Relaxed structures: Pt5Pd3Si8

Hydrostatic pressure was applied to Pt5Pd3Si8. The atoms and the lattice relaxed at each pressure.

Pt5Pd3Si8 (Pm), at 1.5 GPa, relaxed in PBEsol (VASP):
{"group": "Pm", "cell": {"a": 5.545, "b": 3.552, "c": 11.903, "beta": 90.01}, "sites": [["Pd", "1a", 0.5033, 0, 0.6562], ["Pd", "1b", 0.4973, 0.5, 0.8446], ["Pd", "1b", 0.9974, 0.5, 0.4044], ["Pt", "1a", 0.0006, 0, 0.0957], ["Pt", "1a", 0.0026, 0, 0.5954], ["Pt", "1a", 0.5008, 0, 0.1538], ["Pt", "1b", 0.4989, 0.5, 0.3465], ["Pt", "1b", 0.9984, 0.5, 0.9033], ["Si", "1a", 0.1759, 0, 0.7903], ["Si", "1a", 0.1811, 0, 0.2915], ["Si", "1a", 0.6746, 0, 0.4607], ["Si", "1a", 0.6804, 0, 0.9578], ["Si", "1b", 0.3196, 0.5, 0.5418], ["Si", "1b", 0.3229, 0.5, 0.0397], ["Si", "1b", 0.8228, 0.5, 0.2099], ["Si", "1b", 0.8233, 0.5, 0.7083]]}

Pt5Pd3Si8 (Pm), at 3 GPa, relaxed in PBEsol (VASP):
{"group": "Pm", "cell": {"a": 5.531, "b": 3.542, "c": 11.876, "beta": 90.01}, "sites": [["Pd", "1a", 0.504, 0, 0.6564], ["Pd", "1b", 0.4967, 0.5, 0.8444], ["Pd", "1b", 0.9968, 0.5, 0.4046], ["Pt", "1a", 0.0012, 0, 0.0955], ["Pt", "1a", 0.0032, 0, 0.5953], ["Pt", "1a", 0.5014, 0, 0.1539], ["Pt", "1b", 0.4983, 0.5, 0.3464], ["Pt", "1b", 0.9977, 0.5, 0.9034], ["Si", "1a", 0.1756, 0, 0.7903], ["Si", "1a", 0.1804, 0, 0.2915], ["Si", "1a", 0.6743, 0, 0.4607], ["Si", "1a", 0.6797, 0, 0.9578], ["Si", "1b", 0.3203, 0.5, 0.5418], ["Si", "1b", 0.3234, 0.5, 0.0396], ["Si", "1b", 0.8233, 0.5, 0.21], ["Si", "1b", 0.8236, 0.5, 0.7083]]}

Pt5Pd3Si8 (Pm), at 4.5 GPa, relaxed in PBEsol (VASP):
{"group": "Pm", "cell": {"a": 5.517, "b": 3.533, "c": 11.85, "beta": 90.02}, "sites": [["Pd", "1a", 0.5045, 0, 0.6565], ["Pd", "1b", 0.4961, 0.5, 0.8442], ["Pd", "1b", 0.9963, 0.5, 0.4048], ["Pt", "1a", 0.0018, 0, 0.0954], ["Pt", "1a", 0.0038, 0, 0.5951], ["Pt", "1a", 0.502, 0, 0.1541], ["Pt", "1b", 0.4977, 0.5, 0.3462], ["Pt", "1b", 0.9971, 0.5, 0.9035], ["Si", "1a", 0.1753, 0, 0.7902], ["Si", "1a", 0.1797, 0, 0.2915], ["Si", "1a", 0.6739, 0, 0.4608], ["Si", "1a", 0.679, 0, 0.9578], ["Si", "1b", 0.3209, 0.5, 0.5418], ["Si", "1b", 0.3239, 0.5, 0.0395], ["Si", "1b", 0.8239, 0.5, 0.2101], ["Si", "1b", 0.824, 0.5, 0.7084]]}
